BiNbTe3Se (Pmn21)

This crystal was modelled from BiNbTe4 (Pmn21; itself made from WTe2 by substitution) by replacing 25% of the Te by Se in an ordered pattern.

PBE+D3(BJ): plane-wave DFT (GPAW), gave the structure

Computing times, on virtual CPUs of a shared server
Method | k-points | One run
PBE+D3(BJ) (GPAW) | 9×4×3 | 2.6 min on 8 CPUs
SCAN (VASP) | 9×4×3 | not given
One run is the wall time to compute the 12-atom cell from scratch, at fixed geometry with those k-points, plus any analysis of its bands, orbitals and charges, which differs between methods.

The density of states is a broadened average over interpolated bands, and can be 20% or more from the value at the Fermi level itself.

The crystal is orthorhombic (Pmn21). Its primitive cell in POSCAR format:
BiNbTe3Se
1.0
3.7276 0 0
0 7.419 0
0 0 12.5368
Nb Te Se Bi
2 6 2 2
Direct
0.5 0.3783 0.0084
0 0.6217 0.5084
0.5 0.6718 0.8623
0 0.3282 0.3623
0 0.8903 0.6569
0.5 0.1097 0.1569
0 0.5682 0.136
0.5 0.4318 0.636
0.5 0.7494 0.3838
0 0.2506 0.8838
0.5 0.089 0.4979
0 0.911 0.9979

Formation energy (eV/atom): PBE+D3(BJ) gives −0.246
Volume per atom (Å³): PBE+D3(BJ) gives 28.89
Density of states within 0.4 eV of E_F (states/eV per atom): PBE+D3(BJ) gives 0.49

It has no band gap in PBE+D3(BJ), and the states at the Fermi level are mainly Nb d and Te p.